Relaxed structures: HfTiGe2

Films of HfTiGe2 with (010) faces were cut to different thicknesses. Each has the bulk's composition, and bare surfaces. Indices refer to the conventional cell of the ordered crystal (Amm2). The in-plane lattice was held at the bulk's, and all atoms relaxed.

The (010) surface of HfTiGe2 (Amm2), 7.6 Å film, relaxed in PBE (VASP):
16
Lattice="4.878 0 0 0 7.5444 0 0 0 18.702" pbc="T T F"
Ge 4.366 2.096 6.306
Ge 4.366 5.449 6.306
Hf 2.627 0 6.359
Ti 1.589 3.772 6.715
Hf 0.155 0 8.289
Ge 2.435 1.867 8.342
Ge 2.435 5.677 8.342
Ti 4.436 3.772 8.597
Ti 1.997 3.772 10.105
Hf 2.594 0 10.413
Ge 4.874 1.867 10.36
Ge 4.874 5.677 10.36
Ti 4.028 3.772 11.987
Hf 0.188 0 12.343
Ge 1.927 2.096 12.396
Ge 1.927 5.449 12.396
